Relaxed structures: SrMgPt2Si2

In SrMgPt2Si2, every Pt atom was replaced by Ni or Pd. Each began in the structure of SrMgPt2Si2, and the atoms and the lattice relaxed within its symmetry.

SrMgPt2Si2 (P-3m1), relaxed in PBEsol (VASP):
{"group": "P-3m1", "cell": {"a": 4.232, "c": 7.312}, "sites": [["Mg", "1b", 0, 0, 0.5], ["Pt", "2d", "1/3", "2/3", 0.3192], ["Si", "2d", "1/3", "2/3", 0.6904], ["Sr", "1a", 0, 0, 0]]}

SrMgNi2Si2 (P-3m1), relaxed in PBEsol (VASP):
{"group": "P-3m1", "cell": {"a": 4.092, "c": 7.102}, "sites": [["Mg", "1b", 0, 0, 0.5], ["Ni", "2d", "1/3", "2/3", 0.3563], ["Si", "2d", "1/3", "2/3", 0.6933], ["Sr", "1a", 0, 0, 0]]}

SrMgPd2Si2 (P-3m1), relaxed in PBEsol (VASP):
{"group": "P-3m1", "cell": {"a": 4.26, "c": 7.251}, "sites": [["Mg", "1b", 0, 0, 0.5], ["Pd", "2d", "1/3", "2/3", 0.3368], ["Si", "2d", "1/3", "2/3", 0.6992], ["Sr", "1a", 0, 0, 0]]}

SrMgNi2Si2 (P-3m1), held on the lattice of SrMgPt2Si2, relaxed in r2SCAN (VASP):
{"group": "P-3m1", "cell": {"a": 4.237, "c": 7.421}, "sites": [["Mg", "1b", 0, 0, 0.5], ["Ni", "2d", "1/3", "2/3", 0.3679], ["Si", "2d", "1/3", "2/3", 0.6852], ["Sr", "1a", 0, 0, 0]]}

SrMgNi2Si2 (P-3m1), held on the lattice of SrMgPt2Si2, relaxed in PBEsol (VASP):
{"group": "P-3m1", "cell": {"a": 4.232, "c": 7.312}, "sites": [["Mg", "1b", 0, 0, 0.5], ["Ni", "2d", "1/3", "2/3", 0.3639], ["Si", "2d", "1/3", "2/3", 0.6868], ["Sr", "1a", 0, 0, 0]]}
